Relaxed structures: Hg2SnGeAs4

In Hg2SnGeAs4, every As atom was replaced by P or Sb. Each began in the structure of Hg2SnGeAs4, and the atoms and the lattice relaxed within its symmetry.

Hg2SnGeAs4 (I-4), relaxed in SCAN+rVV10 (VASP):
{"group": "I-4", "cell": {"a": 5.998, "c": 11.71}, "sites": [["As", "8g", 0.2358, 0.7392, 0.1306], ["Ge", "2c", 0, 0.5, 0.25], ["Hg", "2a", 0, 0, 0], ["Hg", "2d", 0, 0.5, 0.75], ["Sn", "2b", 0, 0, 0.5]]}

Hg2SnGeAs4 (I-4), relaxed in PBE0-1/3 (VASP):
{"group": "I-4", "cell": {"a": 6.019, "c": 11.665}, "sites": [["As", "8g", 0.2334, 0.2633, 0.3697], ["Ge", "2c", 0, 0.5, 0.25], ["Hg", "2a", 0, 0, 0], ["Hg", "2d", 0, 0.5, 0.75], ["Sn", "2b", 0, 0, 0.5]]}

Hg2SnGeAs4 (I-4), relaxed in HSE06 (our DFT code):
{"group": "I-4", "cell": {"a": 6.051, "c": 11.75}, "sites": [["As", "8g", 0.2344, 0.2634, 0.3696], ["Ge", "2c", 0, 0.5, 0.25], ["Hg", "2a", 0, 0, 0], ["Hg", "2d", 0, 0.5, 0.75], ["Sn", "2b", 0, 0, 0.5]]}

Hg2SnGeP4 (I-4), relaxed in SCAN+rVV10 (VASP):
{"group": "I-4", "cell": {"a": 5.764, "c": 11.274}, "sites": [["Ge", "2c", 0, 0.5, 0.25], ["Hg", "2a", 0, 0, 0], ["Hg", "2d", 0, 0.5, 0.75], ["P", "8g", 0.235, 0.7352, 0.131], ["Sn", "2b", 0, 0, 0.5]]}

Hg2SnGeP4 (I-4), relaxed in PBE0-1/3 (VASP):
{"group": "I-4", "cell": {"a": 5.787, "c": 11.234}, "sites": [["Ge", "2c", 0, 0.5, 0.25], ["Hg", "2a", 0, 0, 0], ["Hg", "2d", 0, 0.5, 0.75], ["P", "8g", 0.2299, 0.2643, 0.3693], ["Sn", "2b", 0, 0, 0.5]]}

Hg2SnGeSb4 (I-4), relaxed in PBEsol (our DFT code):
{"group": "I-4", "cell": {"a": 6.425, "c": 12.654}, "sites": [["Ge", "2c", 0, 0.5, 0.25], ["Hg", "2a", 0, 0, 0], ["Hg", "2d", 0, 0.5, 0.75], ["Sb", "8g", 0.2379, 0.7452, 0.1298], ["Sn", "2b", 0, 0, 0.5]]}

Hg2SnGeSb4 (I-4), relaxed in SCAN+rVV10 (VASP):
{"group": "I-4", "cell": {"a": 6.381, "c": 12.611}, "sites": [["Ge", "2c", 0, 0.5, 0.25], ["Hg", "2a", 0, 0, 0], ["Hg", "2d", 0, 0.5, 0.75], ["Sb", "8g", 0.2378, 0.7492, 0.1299], ["Sn", "2b", 0, 0, 0.5]]}

Hg2SnGeSb4 (I-4), relaxed in HSE06 (our DFT code):
{"group": "I-4", "cell": {"a": 6.456, "c": 12.688}, "sites": [["Ge", "2c", 0, 0.5, 0.25], ["Hg", "2a", 0, 0, 0], ["Hg", "2d", 0, 0.5, 0.75], ["Sb", "8g", 0.2379, 0.7421, 0.1297], ["Sn", "2b", 0, 0, 0.5]]}

Hg2SnGeP4 (I-4), held on the lattice of Hg2SnGeAs4, relaxed in r2SCAN (our DFT code):
{"group": "I-4", "cell": {"a": 6.059, "c": 11.743}, "sites": [["Ge", "2c", 0, 0.5, 0.25], ["Hg", "2a", 0, 0, 0], ["Hg", "2d", 0, 0.5, 0.75], ["P", "8g", 0.2288, 0.2649, 0.3693], ["Sn", "2b", 0, 0, 0.5]]}

Hg2SnGeP4 (I-4), held on the lattice of Hg2SnGeAs4, relaxed in PBEsol (our DFT code):
{"group": "I-4", "cell": {"a": 6.021, "c": 11.739}, "sites": [["Ge", "2c", 0, 0.5, 0.25], ["Hg", "2a", 0, 0, 0], ["Hg", "2d", 0, 0.5, 0.75], ["P", "8g", 0.2332, 0.2645, 0.3693], ["Sn", "2b", 0, 0, 0.5]]}

Hg2SnGeP4 (I-4), held on the lattice of Hg2SnGeAs4, relaxed in SCAN+rVV10 (VASP):
{"group": "I-4", "cell": {"a": 5.998, "c": 11.71}, "sites": [["Ge", "2c", 0, 0.5, 0.25], ["Hg", "2a", 0, 0, 0], ["Hg", "2d", 0, 0.5, 0.75], ["P", "8g", 0.2327, 0.2651, 0.3691], ["Sn", "2b", 0, 0, 0.5]]}

Hg2SnGeP4 (I-4), held on the lattice of Hg2SnGeAs4, relaxed in HSE06 (our DFT code):
{"group": "I-4", "cell": {"a": 6.051, "c": 11.749}, "sites": [["Ge", "2c", 0, 0.5, 0.25], ["Hg", "2a", 0, 0, 0], ["Hg", "2d", 0, 0.5, 0.75], ["P", "8g", 0.2282, 0.2642, 0.3695], ["Sn", "2b", 0, 0, 0.5]]}
